Relaxed structures: ZrSi

One point defect at a time was put into ZrSi: Zr vacancy; Si interstitial; Zr interstitial. The perfect cell has 24 atoms. Its lattice was held, and the atoms relaxed.

A neutral Zr vacancy in ZrSi (Cmcm), 24-atom cell, relaxed in PBEsol (VASP):
{"group": "Imm2", "cell": {"a": 7.49, "b": 11.192, "c": 9.886}, "sites": [["Si", "2a", 0, 0, 0.9579], ["Si", "2b", 0, 0.5, 0.4563], ["Si", "4c", 0.2472, 0, 0.7967], ["Si", "4d", 0, 0.1652, 0.4554], ["Si", "4d", 0, 0.3319, 0.9513], ["Si", "8e", 0.2424, 0.1604, 0.2947], ["Zr", "2b", 0, 0.5, 0.7325], ["Zr", "4c", 0.2484, 0.5, 0.0187], ["Zr", "4d", 0, 0.1677, 0.733], ["Zr", "4d", 0, 0.3366, 0.2304], ["Zr", "8e", 0.2481, 0.3326, 0.5184]]}

A neutral Si interstitial in ZrSi (Cmcm), 24-atom cell, relaxed in PBEsol (VASP):
{"group": "Imm2", "cell": {"a": 7.49, "b": 11.192, "c": 9.886}, "sites": [["Si", "2a", 0, 0, 0.552], ["Si", "2a", 0, 0, 0.9513], ["Si", "2b", 0, 0.5, 0.4496], ["Si", "4c", 0.2473, 0.5, 0.2926], ["Si", "4d", 0, 0.1794, 0.4458], ["Si", "4d", 0, 0.3134, 0.9479], ["Si", "8e", 0.2467, 0.3326, 0.7925], ["Zr", "2a", 0, 0, 0.2371], ["Zr", "2b", 0, 0.5, 0.7252], ["Zr", "4c", 0.1906, 0.5, 0.0124], ["Zr", "4d", 0, 0.1677, 0.7252], ["Zr", "4d", 0, 0.3301, 0.2253], ["Zr", "8e", 0.2493, 0.3387, 0.5175]]}

A neutral Zr interstitial in ZrSi (Cmcm), 24-atom cell, relaxed in PBEsol (VASP):
25
Lattice="0 0 7.4902 5.596 4.9429 3.7451 -5.596 4.9429 -3.7451" pbc="T T T"
Zr -3.808 3.492 -0.936
Si -1.885 5.651 -0.936
Si -1.936 4.13 0.932
Zr -0.014 6.304 0.87
Si -0.041 9.044 0.919
Zr -3.75 6.257 1.328
Zr -0.441 0.902 2.809
Si 1.774 1.963 2.809
Zr -3.753 3.43 2.809
Zr 3.732 3.468 2.809
Zr -0.094 3.615 2.809
Si -1.719 5.668 2.809
Si 1.686 5.681 2.809
Zr -3.75 6.257 4.289
Zr 3.507 6.349 4.498
Si -1.936 4.13 4.686
Si 1.822 4.094 4.699
Zr -0.014 6.304 4.748
Si -0.041 9.044 4.699
Si -0.206 0.673 6.554
Zr 3.702 3.406 6.554
Zr -0.073 3.451 6.554
Si 1.911 5.652 6.554
Si 1.822 4.094 8.409
Zr 3.507 6.349 8.61
